Hf10CoBi4Sb (I422)

The starting structure is that of Hf10NiSb5 (I422), with Ni replaced by Co, and the Sb on one of its sites replaced by Bi.

VASP relaxed the atoms and the lattice in PBE, with PBE PAW potentials (Co, Sb, Hf_pv, Bi), a 520 eV cutoff, Gaussian smearing of 0.1 eV and 5×5×5 k-points along the computed cell's own vectors. The spins are collinear and spin–orbit coupling is left out, so no moment has an orbital part. An atom's moment is the part within a sphere round it, so the atoms' moments needn't add up to the cell's. In a test, such moments on V to Ni lay typically 0.2 to 0.4 μB from measured ordered moments.

Computing times, on virtual CPUs of a shared Intel Xeon server
Method | k-points | Work | Runs | Total CPU time
PBE (VASP) | 5×5×5 | 1 cell of 16 atoms, relaxed | 3 | 1.9 h
A total includes any relaxation, mostly from another method's geometry, and further runs for band edges, spin states, other properties or references, whose cells and meshes can differ.

The PBE formation energy is against the pure elements, each relaxed by the same method, and has no fitted corrections. In a test on known compounds, such values lay typically 0.05 eV per atom from measured enthalpies, and over 0.18 in one case of ten. It doesn't show whether the crystal is stable against other compounds.

The crystal is tetragonal, I422 (No. 97), with a = 11.206 Å, c = 5.586 Å. These and the sites are of the conventional cell, and the computed one has 16 atoms.

Element | Site | Position | Spin moment in PBE (μB)
Co | 2a | 0, 0, 0 | 0.81
Sb | 2b | 0, 0, 1/2 | 0.00
Hf | 16k | 0.0725, 0.2121, 0.2408 | 0.02
Hf | 4c | 0, 1/2, 0 | 0.01
Bi | 8j | 0.3339, 0.1661, 1/4 | 0.00

Property | Method and value
Net spin moment of the 16-atom cell | PBE gives 1.07 μB
Formation energy | PBE gives −0.205 eV/atom
Volume | PBE gives 21.92 Å³ per atom

In PBE the state given has parallel spins, and no gap or one of under 0.1 eV. Its spins started with sizes of 2.5 μB on Co. The crystal was relaxed from a start with parallel spins. No other order was tried, so the true one is left open. The relaxation kept the symmetry of the atoms and their starting spins. Any distortions of under 0.02 Å were then averaged out.